Relaxed structures: MgCdHgTe3

Films of MgCdHgTe3 with (010) faces were cut to different thicknesses. Each has the bulk's composition, and bare surfaces. Indices refer to the conventional cell of the ordered crystal (Cm). The in-plane lattice was held at the bulk's, and all atoms relaxed.

MgCdHgTe3 (Cm), relaxed in HSE06:
{"group": "Cm", "cell": {"a": 15.301, "b": 4.632, "c": 6.511, "beta": 115.18}, "sites": [["Cd", "2a", 0.4996, 0.5, 0.9999], ["Hg", "2a", 0.1669, 0.5, 0.6673], ["Mg", "2a", 0.3334, 0, 0.3313], ["Te", "2a", 0.1686, 0, 0.4158], ["Te", "2a", 0.3334, 0.5, 0.0902], ["Te", "2a", 0.498, 0, 0.7456]]}

The (010) surface of MgCdHgTe3 (Cm), 4.6 Å film, relaxed in HSE06:
12
Lattice="13.847 0.0003 0 -0.0002 6.5104 0 0 0 15.3005" pbc="T T F"
Te 4.594 4.622 6.22
Te 0.009 4.627 6.277
Te 9.245 4.673 6.258
Mg 2.313 3.518 7.305
Cd 6.925 3.5 7.273
Hg 11.531 3.474 7.316
Cd 0.002 0.245 8.028
Hg 4.608 0.219 7.984
Mg 9.237 0.263 7.996
Te 2.322 1.417 9.043
Te 6.932 1.372 9.024
Te 11.517 1.367 9.081

The (010) surface of MgCdHgTe3 (Cm), 4.6 Å film, relaxed in PBEsol:
12
Lattice="13.7394 0 0 -0.0003 6.4529 0 0 0 15.3005" pbc="T T F"
Te 4.57 4.581 6.204
Te 9.169 4.611 6.243
Te 0.001 4.594 6.267
Hg 11.441 3.443 7.331
Mg 2.297 3.499 7.331
Cd 6.87 3.471 7.285
Cd 0 0.244 8.015
Hg 4.571 0.216 7.97
Mg 9.167 0.273 7.969
Te 6.87 1.368 9.034
Te 2.299 1.384 9.058
Te 11.44 1.354 9.097

The (010) surface of MgCdHgTe3 (Cm), 4.6 Å film, relaxed in r2SCAN:
12
Lattice="13.8505 0.0003 0 -0.0001 6.5095 0 0 0 15.3005" pbc="T T F"
Te 4.596 4.611 6.206
Te 0.011 4.627 6.268
Te 9.244 4.67 6.257
Mg 2.314 3.524 7.312
Cd 6.924 3.505 7.285
Hg 11.537 3.475 7.331
Hg 4.612 0.22 7.969
Cd -0.001 0.25 8.016
Mg 9.239 0.27 7.989
Te 2.319 1.415 9.044
Te 6.936 1.372 9.032
Te 11.521 1.356 9.095

The (010) surface of MgCdHgTe3 (Cm), 6.9 Å film, relaxed in HSE06:
18
Lattice="13.847 0.0003 0 -0.0002 6.5104 0 0 0 17.6009" pbc="T T F"
Te 4.59 4.847 6.271
Te 0.04 4.878 6.313
Te 9.218 4.92 6.35
Mg 2.304 3.469 6.93
Cd 6.928 3.493 6.971
Hg 11.543 3.574 6.995
Te 6.886 1.381 8.8
Te 11.536 1.417 8.8
Te 2.346 1.459 8.8
Hg 4.575 6.056 8.8
Cd 0.038 6.261 8.8
Mg 9.22 6.307 8.8
Cd 6.928 3.493 10.63
Hg 11.543 3.574 10.606
Mg 2.304 3.469 10.671
Te 4.59 4.847 11.33
Te 0.04 4.878 11.288
Te 9.218 4.92 11.251

The (010) surface of MgCdHgTe3 (Cm), 6.9 Å film, relaxed in PBEsol:
18
Lattice="13.7394 0 0 -0.0003 6.4529 0 0 0 17.6009" pbc="T T F"
Te 4.572 4.824 6.265
Te 0.03 4.859 6.318
Te 9.141 4.872 6.347
Mg 2.291 3.454 6.959
Cd 6.871 3.477 7.027
Hg 11.451 3.55 7.046
Te 2.332 1.417 8.8
Te 6.812 1.352 8.8
Te 11.463 1.38 8.8
Hg 4.532 5.97 8.8
Cd 0.048 6.179 8.8
Mg 9.145 6.229 8.8
Mg 2.291 3.454 10.642
Cd 6.871 3.477 10.574
Hg 11.451 3.55 10.555
Te 4.572 4.824 11.336
Te 0.03 4.859 11.282
Te 9.141 4.872 11.254

The (010) surface of MgCdHgTe3 (Cm), 6.9 Å film, relaxed in r2SCAN:
18
Lattice="13.8505 0.0003 0 -0.0001 6.5095 0 0 0 17.6009" pbc="T T F"
Te 4.593 4.845 6.245
Te 0.047 4.886 6.307
Te 9.214 4.927 6.353
Mg 2.305 3.467 6.929
Cd 6.929 3.504 6.997
Hg 11.547 3.592 7.024
Te 6.868 1.373 8.8
Te 11.548 1.402 8.8
Te 2.357 1.458 8.8
Hg 4.566 5.987 8.8
Cd 0.052 6.252 8.8
Mg 9.215 6.321 8.8
Cd 6.929 3.504 10.603
Hg 11.547 3.592 10.576
Mg 2.305 3.467 10.672
Te 9.214 4.927 11.248
Te 0.047 4.886 11.294
Te 4.593 4.845 11.356

The (010) surface of MgCdHgTe3 (Cm), 9.2 Å film, relaxed in HSE06:
24
Lattice="13.847 0.0003 0 -0.0002 6.5104 0 0 0 19.9014" pbc="T T F"
Te 4.587 4.825 6.236
Te 9.23 4.884 6.249
Te 0.03 4.846 6.262
Mg 2.304 3.578 7.127
Cd 6.931 3.569 7.079
Hg 11.537 3.596 7.088
Hg 4.611 6.346 8.568
Mg 9.237 6.358 8.595
Cd 13.844 6.371 8.615
Te 2.311 1.519 8.941
Te 6.945 1.462 8.893
Te 11.512 1.475 8.891
Te 0.022 4.717 11.008
Te 4.589 4.73 11.01
Te 9.234 4.775 10.96
Mg 2.314 3.102 11.307
Cd 6.921 3.115 11.287
Hg 11.534 3.091 11.334
Cd 0.007 0.313 12.822
Hg 4.614 0.341 12.813
Mg 9.228 0.323 12.774
Te 6.954 1.591 13.639
Te 2.306 1.629 13.652
Te 11.511 1.57 13.665

The (010) surface of MgCdHgTe3 (Cm), 9.2 Å film, relaxed in PBEsol:
24
Lattice="13.7394 0 0 -0.0003 6.4529 0 0 0 19.9014" pbc="T T F"
Te 4.567 4.795 6.245
Te 9.149 4.814 6.233
Te 0.025 4.826 6.277
Cd 6.872 3.55 7.141
Hg 11.449 3.578 7.135
Mg 2.292 3.589 7.214
Hg 4.577 6.279 8.583
Mg 9.164 6.279 8.572
Cd 13.735 6.309 8.623
Te 6.888 1.444 8.921
Te 11.427 1.452 8.909
Te 2.29 1.483 8.974
Te 9.16 4.71 10.928
Te 0.018 4.67 10.98
Te 4.557 4.679 10.993
Mg 2.294 3.052 11.33
Cd 6.865 3.083 11.278
Hg 11.446 3.052 11.318
Mg 9.162 0.362 12.687
Cd 0.002 0.323 12.76
Hg 4.58 0.351 12.767
Te 6.895 1.599 13.625
Te 2.279 1.587 13.668
Te 11.437 1.568 13.656

The (010) surface of MgCdHgTe3 (Cm), 9.2 Å film, relaxed in r2SCAN:
24
Lattice="13.8505 0.0003 0 -0.0001 6.5095 0 0 0 19.9014" pbc="T T F"
Te 4.589 4.82 6.216
Te 9.225 4.887 6.246
Te 0.037 4.853 6.254
Mg 2.307 3.583 7.133
Cd 6.929 3.584 7.103
Hg 11.542 3.616 7.111
Hg 4.609 6.323 8.565
Cd 0.003 6.362 8.616
Mg 9.236 6.355 8.593
Te 2.311 1.519 8.944
Te 6.944 1.458 8.896
Te 11.518 1.463 8.889
Te 0.019 4.713 11.006
Te 4.593 4.717 11.012
Te 9.236 4.774 10.957
Mg 2.311 3.1 11.308
Cd 6.928 3.107 11.286
Hg 11.535 3.069 11.337
Cd 0.004 0.329 12.798
Mg 9.233 0.328 12.768
Hg 4.617 0.361 12.79
Te 6.962 1.599 13.647
Te 2.3 1.632 13.656
Te 11.515 1.565 13.686
